Relaxed structures: TaMnTe2

One point defect at a time was put into a sheet of TaMnTe2: Mn vacancy; Te-on-Mn antisite; Te vacancy (4-fold site). The perfect cell has 32 atoms. Its lattice was held, and the atoms relaxed.

A sheet of TaMnTe2, spin-polarized, relaxed in PBEsol:
32
Lattice="7.8386 6.1389 0 -7.8386 6.1389 0 0 0 17.7029" pbc="T T F"
Te -2.055 4.517 6.559
Te -5.974 4.691 6.559
Te 1.865 4.691 6.559
Te -2.055 10.656 6.559
Te -0.399 1.498 7.054
Te -0.399 7.637 7.054
Te -4.318 7.71 7.054
Te 3.52 7.71 7.054
Mn -3.988 3.946 8.17
Mn 3.85 3.946 8.17
Mn -0.069 5.262 8.17
Mn -0.069 11.401 8.17
Ta 1.459 2.887 8.687
Ta -2.461 6.321 8.687
Ta 5.378 6.321 8.687
Ta 1.459 9.026 8.687
Ta -1.459 3.252 9.016
Ta -5.378 5.957 9.016
Ta 2.461 5.957 9.016
Ta -1.459 9.391 9.016
Mn 0.069 0.877 9.533
Mn 0.069 7.016 9.533
Mn -3.85 8.331 9.533
Mn 3.988 8.331 9.533
Te -3.52 4.568 10.649
Te 0.399 4.64 10.649
Te 4.318 4.568 10.649
Te 0.399 10.779 10.649
Te 2.055 1.622 11.144
Te -1.865 7.587 11.144
Te 5.974 7.587 11.144
Te 2.055 7.76 11.144

A neutral Mn vacancy in a sheet of TaMnTe2, 32-atom cell, spin-polarized, relaxed in PBEsol:
31
Lattice="7.8386 6.1389 0 -7.8386 6.1389 0 0 0 17.7029" pbc="T T F"
Te -2.025 4.46 6.541
Te 5.788 4.557 6.616
Te 1.85 4.757 6.564
Te 1.861 10.807 6.604
Te -0.348 7.591 7.003
Te -4.32 7.717 7.053
Te 3.627 7.723 7.08
Te -0.368 1.413 7.187
Mn -3.953 3.936 8.147
Mn 3.82 3.992 8.145
Mn -0.078 5.227 8.185
Ta 1.53 8.967 8.643
Ta 1.493 2.914 8.686
Ta -2.452 6.295 8.654
Ta 5.467 6.297 8.794
Ta -1.526 9.218 8.917
Ta -1.459 3.262 9.04
Ta -5.409 5.999 8.962
Ta 2.476 5.975 9.054
Mn 0.079 7.011 9.512
Mn -3.786 8.318 9.528
Mn 3.956 8.267 9.548
Mn 0.044 1.039 9.673
Te 0.231 10.84 10.328
Te -3.627 4.564 10.602
Te 4.301 4.551 10.666
Te 0.424 4.67 10.657
Te -1.852 7.519 11.14
Te -1.958 1.543 11.242
Te -5.702 7.758 11.155
Te 1.99 7.85 11.162

A neutral Te-on-Mn antisite in a sheet of TaMnTe2, 32-atom cell, spin-polarized, relaxed in PBEsol:
32
Lattice="7.8386 6.1389 0 -7.8386 6.1389 0 0 0 17.7029" pbc="T T F"
Te -5.284 4.483 6.327
Te 5.23 4.457 6.454
Te -1.988 4.668 6.617
Te 1.756 4.712 6.61
Te -0.636 1.819 7.024
Te -4.381 7.685 7.1
Te -0.369 7.676 7.065
Te 3.574 7.654 7.075
Te 0.096 11.267 7.535
Mn -3.841 3.879 8.247
Mn 3.68 3.92 8.26
Mn -0.08 5.336 8.293
Ta 1.39 2.851 8.691
Ta 5.36 6.286 8.697
Ta 1.526 9.037 8.667
Ta -2.455 6.379 8.751
Ta -5.363 5.861 9.023
Ta -1.49 9.379 9.004
Ta -1.449 3.324 9.113
Ta 2.446 5.993 9.052
Mn 0.012 0.783 9.375
Mn 0.07 7.08 9.613
Mn -3.868 8.302 9.605
Mn 4.023 8.277 9.606
Te -3.5 4.604 10.718
Te 0.441 4.647 10.72
Te 4.276 4.576 10.661
Te 0.398 10.754 10.706
Te -1.766 1.43 11.142
Te -5.863 7.662 11.102
Te -1.841 7.694 11.205
Te 2.057 7.828 11.189

A neutral Te vacancy (4-fold site) in a sheet of TaMnTe2, 32-atom cell, spin-polarized, relaxed in PBEsol:
31
Lattice="7.8386 6.1389 0 -7.8386 6.1389 0 0 0 17.7029" pbc="T T F"
Te -2.104 4.511 6.522
Te 5.749 4.502 6.579
Te -5.997 4.699 6.558
Te -4.407 7.832 7.011
Te -0.357 1.528 7.071
Te -0.387 7.638 7.066
Te 3.433 7.552 7.071
Mn -4.014 3.938 8.127
Mn -0.008 5.168 8.058
Mn -0.086 11.419 8.181
Mn 3.837 3.942 8.251
Ta -2.472 6.357 8.632
Ta 5.39 6.331 8.695
Ta 1.465 9.005 8.694
Ta 1.51 2.95 8.759
Ta -1.456 3.266 9.002
Ta -5.37 5.982 8.998
Ta -1.437 9.393 9.038
Ta 2.457 5.895 9.121
Mn 0.087 0.905 9.533
Mn 0.096 6.982 9.496
Mn -3.838 8.314 9.539
Mn 3.997 8.339 9.5
Te -3.513 4.584 10.605
Te 0.426 10.794 10.639
Te 4.374 4.564 10.698
Te 0.34 4.67 10.711
Te -1.862 1.46 11.138
Te -1.82 7.57 11.134
Te 2.069 7.768 11.147
Te 2.054 1.645 11.162
